Relaxed structures: TiW7

Films of TiW7 with (010) faces were cut to different thicknesses. Each has the bulk's composition, and bare surfaces. Indices refer to the conventional cell of the ordered crystal (Cmmm). On the cubic axes of the simpler crystal in which Ti and W aren't told apart, (010) is of the type {110}. The in-plane lattice was held at the bulk's, and all atoms relaxed.

TiW7 (Cmmm), relaxed in r2SCAN:
{"group": "Cmmm", "cell": {"a": 3.167, "b": 4.491, "c": 17.908}, "sites": [["Ti", "2d", 0, 0, 0.5], ["W", "2a", 0, 0, 0], ["W", "4k", 0, 0, 0.2499], ["W", "4l", 0, 0.5, 0.1252], ["W", "4l", 0, 0.5, 0.374]]}

TiW7 (Cmmm), relaxed in PBEsol:
{"group": "Cmmm", "cell": {"a": 3.15, "b": 4.469, "c": 17.816}, "sites": [["Ti", "2d", 0, 0, 0.5], ["W", "2a", 0, 0, 0], ["W", "4k", 0, 0, 0.2502], ["W", "4l", 0, 0.5, 0.1253], ["W", "4l", 0, 0.5, 0.3745]]}

The (010) surface of TiW7 (Cmmm), 4.5 Å film, relaxed in r2SCAN:
16
Lattice="17.9128 0 0 0 3.1671 0 0 0 15.2348" pbc="T T F"
W 0 1.584 6.538
Ti 8.956 1.584 6.463
W 2.181 0 6.569
W 6.726 0 6.647
W 11.186 0 6.647
W 15.731 0 6.569
W 4.421 1.584 6.619
W 13.491 1.584 6.619
W 4.421 0 8.616
W 13.491 0 8.616
W 6.726 1.584 8.588
W 11.186 1.584 8.588
W 0 0 8.697
W 2.181 1.584 8.665
W 15.731 1.584 8.665
Ti 8.956 0 8.771

The (010) surface of TiW7 (Cmmm), 4.5 Å film, relaxed in PBEsol:
16
Lattice="17.8163 0 0 0 3.1504 0 0 0 15.2348" pbc="T T F"
W 0 1.575 6.545
Ti 8.908 1.575 6.487
W 2.177 0 6.578
W 6.699 0 6.644
W 11.118 0 6.644
W 15.64 0 6.578
W 4.413 1.575 6.622
W 13.403 1.575 6.622
W 4.413 0 8.613
W 13.403 0 8.613
W 6.699 1.575 8.59
W 11.118 1.575 8.59
W 0 0 8.69
Ti 8.908 0 8.748
W 2.177 1.575 8.657
W 15.64 1.575 8.657

The (010) surface of TiW7 (Cmmm), 6.7 Å film, relaxed in r2SCAN:
24
Lattice="17.9128 0 0 0 3.1671 0 0 0 17.4695" pbc="T T F"
Ti 8.956 1.584 6.428
W 2.252 0 6.571
W 6.67 0 6.585
W 11.243 0 6.585
W 15.66 0 6.571
W 0 1.584 6.575
W 4.479 1.584 6.555
W 13.434 1.584 6.555
W 0 0 8.735
W 4.483 0 8.735
Ti 8.956 0 8.735
W 13.43 0 8.735
W 2.251 1.584 8.735
W 6.723 1.584 8.735
W 11.19 1.584 8.735
W 15.662 1.584 8.735
W 2.252 0 10.898
W 6.67 0 10.884
W 11.243 0 10.884
W 15.66 0 10.898
W 0 1.584 10.894
W 4.479 1.584 10.915
W 13.434 1.584 10.915
Ti 8.956 1.584 11.041

The (010) surface of TiW7 (Cmmm), 6.7 Å film, relaxed in PBEsol:
24
Lattice="17.8163 0 0 0 3.1504 0 0 0 17.4695" pbc="T T F"
Ti 8.908 1.575 6.456
W 2.243 0 6.583
W 6.65 0 6.592
W 11.167 0 6.592
W 15.573 0 6.583
W 0 1.575 6.582
W 4.461 1.575 6.566
W 13.355 1.575 6.566
W 0 0 8.735
W 4.469 0 8.735
Ti 8.908 0 8.735
W 13.347 0 8.735
W 2.24 1.575 8.735
W 6.697 1.575 8.735
W 11.119 1.575 8.735
W 15.576 1.575 8.735
W 2.243 0 10.887
W 6.65 0 10.877
W 11.167 0 10.877
W 15.573 0 10.887
W 0 1.575 10.887
W 4.461 1.575 10.903
W 13.355 1.575 10.903
Ti 8.908 1.575 11.014

The (010) surface of TiW7 (Cmmm), 8.9 Å film, relaxed in r2SCAN:
32
Lattice="17.9128 0 0 0 3.1671 0 0 0 19.7043" pbc="T T F"
Ti 8.956 1.584 6.409
W 2.253 0 6.569
W 6.673 0 6.567
W 11.24 0 6.567
W 15.66 0 6.569
W 0 1.584 6.573
W 4.497 1.584 6.556
W 13.416 1.584 6.556
W 0 0 8.724
W 4.491 0 8.727
Ti 8.956 0 8.696
W 13.422 0 8.727
W 2.247 1.584 8.726
W 6.714 1.584 8.727
W 11.198 1.584 8.727
W 15.666 1.584 8.726
W 2.247 0 10.978
W 6.714 0 10.978
W 11.198 0 10.978
W 15.666 0 10.978
W 0 1.584 10.98
W 4.491 1.584 10.977
Ti 8.956 1.584 11.008
W 13.422 1.584 10.977
W 0 0 13.131
W 4.497 0 13.149
W 13.416 0 13.149
W 2.253 1.584 13.135
W 6.673 1.584 13.137
W 11.24 1.584 13.137
W 15.66 1.584 13.135
Ti 8.956 0 13.295

The (010) surface of TiW7 (Cmmm), 8.9 Å film, relaxed in PBEsol:
32
Lattice="17.8163 0 0 0 3.1504 0 0 0 19.7043" pbc="T T F"
Ti 8.908 1.575 6.45
W 2.244 0 6.583
W 6.655 0 6.581
W 11.162 0 6.581
W 15.572 0 6.583
W 0 1.575 6.59
W 4.479 1.575 6.572
W 13.337 1.575 6.572
W 0 0 8.732
W 4.474 0 8.732
Ti 8.908 0 8.707
W 13.343 0 8.732
W 2.239 1.575 8.735
W 6.689 1.575 8.737
W 11.128 1.575 8.737
W 15.578 1.575 8.735
W 2.239 0 10.969
W 6.689 0 10.967
W 11.128 0 10.967
W 15.578 0 10.969
W 0 1.575 10.973
W 4.474 1.575 10.972
Ti 8.908 1.575 10.998
W 13.343 1.575 10.972
W 0 0 13.115
W 4.479 0 13.133
W 13.337 0 13.133
W 2.244 1.575 13.121
W 6.655 1.575 13.123
W 11.162 1.575 13.123
W 15.572 1.575 13.121
Ti 8.908 0 13.255

The (010) surface of TiW7 (Cmmm), 11.2 Å film, relaxed in r2SCAN:
40
Lattice="17.9128 0 0 0 3.1671 0 0 0 21.9391" pbc="T T F"
Ti 8.956 1.584 6.397
W 2.251 0 6.569
W 6.665 0 6.57
W 11.247 0 6.57
W 15.662 0 6.569
W 0 1.584 6.575
W 4.487 1.584 6.556
W 13.426 1.584 6.556
W 0 0 8.725
W 4.484 0 8.727
Ti 8.956 0 8.672
W 13.429 0 8.727
W 2.244 1.584 8.721
W 6.713 1.584 8.722
W 11.2 1.584 8.722
W 15.669 1.584 8.721
W 2.242 0 10.97
W 6.695 0 10.97
W 11.218 0 10.97
W 15.671 0 10.97
W 0 1.584 10.97
W 4.473 1.584 10.97
Ti 8.956 1.584 10.97
W 13.44 1.584 10.97
W 0 0 13.214
W 4.484 0 13.212
W 13.429 0 13.212
W 2.244 1.584 13.218
W 6.713 1.584 13.217
W 11.2 1.584 13.217
W 15.669 1.584 13.218
Ti 8.956 0 13.267
W 2.251 0 15.37
W 6.665 0 15.37
W 11.247 0 15.37
W 15.662 0 15.37
W 0 1.584 15.364
W 4.487 1.584 15.383
W 13.426 1.584 15.383
Ti 8.956 1.584 15.542

The (010) surface of TiW7 (Cmmm), 11.2 Å film, relaxed in PBEsol:
40
Lattice="17.8163 0 0 0 3.1504 0 0 0 21.9391" pbc="T T F"
Ti 8.908 1.575 6.439
W 2.244 0 6.587
W 6.643 0 6.587
W 11.173 0 6.587
W 15.572 0 6.587
W 0 1.575 6.595
W 4.467 1.575 6.576
W 13.35 1.575 6.576
W 0 0 8.735
W 4.468 0 8.737
Ti 8.908 0 8.687
W 13.349 0 8.737
W 2.234 1.575 8.732
W 6.687 1.575 8.733
W 11.129 1.575 8.733
W 15.582 1.575 8.732
W 2.233 0 10.97
W 6.669 0 10.97
W 11.148 0 10.97
W 15.583 0 10.97
W 0 1.575 10.97
W 4.456 1.575 10.97
Ti 8.908 1.575 10.97
W 13.36 1.575 10.97
W 0 0 13.204
W 4.468 0 13.202
W 13.349 0 13.202
W 2.234 1.575 13.207
W 6.687 1.575 13.206
W 11.129 1.575 13.206
W 15.582 1.575 13.207
Ti 8.908 0 13.252
W 0 1.575 15.344
W 2.244 0 15.352
W 6.643 0 15.352
W 11.173 0 15.352
W 15.572 0 15.352
W 4.467 1.575 15.363
W 13.35 1.575 15.363
Ti 8.908 1.575 15.5
